Relaxed structures: MgSn3O4

In MgSn3O4, every Mg atom was replaced by Cu, Zn or Cd. Each began in the structure of MgSn3O4, and the atoms and the lattice relaxed within its symmetry.

MgSn3O4 (P4mm), unstable to distortion according to a learned potential, relaxed in r2SCAN+rVV10 (VASP):
{"group": "P4mm", "cell": {"a": 3.82, "c": 19.001}, "sites": [["Mg", "1b", 0.5, 0.5, 0.2209], ["Mg", "1b", 0.5, 0.5, 0.4727], ["O", "2c", 0, 0.5, 0.2471], ["O", "2c", 0, 0.5, 0.4981], ["O", "2c", 0, 0.5, 0.7465], ["O", "2c", 0, 0.5, 0.9952], ["Sn", "1a", 0, 0, 0.0535], ["Sn", "1a", 0, 0, 0.3047], ["Sn", "1a", 0, 0, 0.5548], ["Sn", "1a", 0, 0, 0.8042], ["Sn", "1b", 0.5, 0.5, 0.6836], ["Sn", "1b", 0.5, 0.5, 0.932]]}

MgSn3O4 (P4mm), unstable to distortion according to a learned potential, relaxed in rev-vdW-DF2 (VASP):
{"group": "P4mm", "cell": {"a": 3.868, "c": 19.213}, "sites": [["Mg", "1b", 0.5, 0.5, 0.2219], ["Mg", "1b", 0.5, 0.5, 0.4725], ["O", "2c", 0, 0.5, 0.2464], ["O", "2c", 0, 0.5, 0.4962], ["O", "2c", 0, 0.5, 0.7461], ["O", "2c", 0, 0.5, 0.9964], ["Sn", "1a", 0, 0, 0.055], ["Sn", "1a", 0, 0, 0.3044], ["Sn", "1a", 0, 0, 0.5534], ["Sn", "1a", 0, 0, 0.8042], ["Sn", "1b", 0.5, 0.5, 0.6841], ["Sn", "1b", 0.5, 0.5, 0.9342]]}

CuSn3O4 (P4mm), relaxed in r2SCAN+rVV10 (VASP):
{"group": "P4mm", "cell": {"a": 3.797, "c": 18.004}, "sites": [["Cu", "1b", 0.5, 0.5, 0.2232], ["Cu", "1b", 0.5, 0.5, 0.4619], ["O", "2c", 0, 0.5, 0.0066], ["O", "2c", 0, 0.5, 0.2421], ["O", "2c", 0, 0.5, 0.4837], ["O", "2c", 0, 0.5, 0.7458], ["Sn", "1a", 0, 0, 0.0731], ["Sn", "1a", 0, 0, 0.307], ["Sn", "1a", 0, 0, 0.5449], ["Sn", "1a", 0, 0, 0.8091], ["Sn", "1b", 0.5, 0.5, 0.6805], ["Sn", "1b", 0.5, 0.5, 0.9439]]}

CuSn3O4 (P4mm), relaxed in rev-vdW-DF2 (VASP):
{"group": "P4mm", "cell": {"a": 3.841, "c": 18.095}, "sites": [["Cu", "1b", 0.5, 0.5, 0.222], ["Cu", "1b", 0.5, 0.5, 0.4586], ["O", "2c", 0, 0.5, 0.0105], ["O", "2c", 0, 0.5, 0.2407], ["O", "2c", 0, 0.5, 0.4796], ["O", "2c", 0, 0.5, 0.7463], ["Sn", "1a", 0, 0, 0.0775], ["Sn", "1a", 0, 0, 0.3067], ["Sn", "1a", 0, 0, 0.542], ["Sn", "1a", 0, 0, 0.81], ["Sn", "1b", 0.5, 0.5, 0.681], ["Sn", "1b", 0.5, 0.5, 0.948]]}

ZnSn3O4 (P4mm), unstable to distortion according to a learned potential, relaxed in r2SCAN+rVV10 (VASP):
{"group": "P4mm", "cell": {"a": 3.822, "c": 18.59}, "sites": [["O", "2c", 0, 0.5, 0.0014], ["O", "2c", 0, 0.5, 0.2478], ["O", "2c", 0, 0.5, 0.491], ["O", "2c", 0, 0.5, 0.7467], ["Sn", "1a", 0, 0, 0.0617], ["Sn", "1a", 0, 0, 0.3075], ["Sn", "1a", 0, 0, 0.5498], ["Sn", "1a", 0, 0, 0.8065], ["Sn", "1b", 0.5, 0.5, 0.6833], ["Sn", "1b", 0.5, 0.5, 0.9377], ["Zn", "1b", 0.5, 0.5, 0.2182], ["Zn", "1b", 0.5, 0.5, 0.4616]]}

ZnSn3O4 (P4mm), unstable to distortion according to a learned potential, relaxed in rev-vdW-DF2 (VASP):
{"group": "P4mm", "cell": {"a": 3.869, "c": 18.861}, "sites": [["O", "2c", 0, 0.5, 0.0017], ["O", "2c", 0, 0.5, 0.2476], ["O", "2c", 0, 0.5, 0.4901], ["O", "2c", 0, 0.5, 0.7462], ["Sn", "1a", 0, 0, 0.0622], ["Sn", "1a", 0, 0, 0.3073], ["Sn", "1a", 0, 0, 0.5492], ["Sn", "1a", 0, 0, 0.8062], ["Sn", "1b", 0.5, 0.5, 0.6839], ["Sn", "1b", 0.5, 0.5, 0.9393], ["Zn", "1b", 0.5, 0.5, 0.2188], ["Zn", "1b", 0.5, 0.5, 0.4616]]}

CdSn3O4 (P4mm), unstable to distortion according to a learned potential, relaxed in r2SCAN+rVV10 (VASP):
{"group": "P4mm", "cell": {"a": 3.818, "c": 18.397}, "sites": [["Cd", "1b", 0.5, 0.5, 0.1939], ["Cd", "1b", 0.5, 0.5, 0.4378], ["O", "2c", 0, 0.5, 0.0033], ["O", "2c", 0, 0.5, 0.2568], ["O", "2c", 0, 0.5, 0.4992], ["O", "2c", 0, 0.5, 0.7475], ["Sn", "1a", 0, 0, 0.0646], ["Sn", "1a", 0, 0, 0.3105], ["Sn", "1a", 0, 0, 0.5529], ["Sn", "1a", 0, 0, 0.8067], ["Sn", "1b", 0.5, 0.5, 0.6814], ["Sn", "1b", 0.5, 0.5, 0.9387]]}

CdSn3O4 (P4mm), unstable to distortion according to a learned potential, relaxed in rev-vdW-DF2 (VASP):
{"group": "P4mm", "cell": {"a": 3.896, "c": 18.665}, "sites": [["Cd", "1b", 0.5, 0.5, 0.1976], ["Cd", "1b", 0.5, 0.5, 0.4403], ["O", "2c", 0, 0.5, 0.0033], ["O", "2c", 0, 0.5, 0.2552], ["O", "2c", 0, 0.5, 0.497], ["O", "2c", 0, 0.5, 0.7483], ["Sn", "1a", 0, 0, 0.0631], ["Sn", "1a", 0, 0, 0.31], ["Sn", "1a", 0, 0, 0.5516], ["Sn", "1a", 0, 0, 0.8066], ["Sn", "1b", 0.5, 0.5, 0.6836], ["Sn", "1b", 0.5, 0.5, 0.9395]]}

CdSn3O4 (P4mm), held on the lattice of MgSn3O4, relaxed in r2SCAN+rVV10 (VASP):
{"group": "P4mm", "cell": {"a": 3.821, "c": 19.008}, "sites": [["Cd", "1b", 0.5, 0.5, 0.1962], ["Cd", "1b", 0.5, 0.5, 0.4413], ["O", "2c", 0, 0.5, 0.0025], ["O", "2c", 0, 0.5, 0.2565], ["O", "2c", 0, 0.5, 0.5004], ["O", "2c", 0, 0.5, 0.7467], ["Sn", "1a", 0, 0, 0.062], ["Sn", "1a", 0, 0, 0.3091], ["Sn", "1a", 0, 0, 0.5529], ["Sn", "1a", 0, 0, 0.8042], ["Sn", "1b", 0.5, 0.5, 0.6825], ["Sn", "1b", 0.5, 0.5, 0.9397]]}

CdSn3O4 (P4mm), held on the lattice of MgSn3O4, relaxed in rev-vdW-DF2 (VASP):
{"group": "P4mm", "cell": {"a": 3.868, "c": 19.216}, "sites": [["Cd", "1b", 0.5, 0.5, 0.1982], ["Cd", "1b", 0.5, 0.5, 0.442], ["O", "2c", 0, 0.5, 0.0024], ["O", "2c", 0, 0.5, 0.2556], ["O", "2c", 0, 0.5, 0.4986], ["O", "2c", 0, 0.5, 0.7476], ["Sn", "1a", 0, 0, 0.0612], ["Sn", "1a", 0, 0, 0.3092], ["Sn", "1a", 0, 0, 0.5519], ["Sn", "1a", 0, 0, 0.8051], ["Sn", "1b", 0.5, 0.5, 0.6842], ["Sn", "1b", 0.5, 0.5, 0.9399]]}
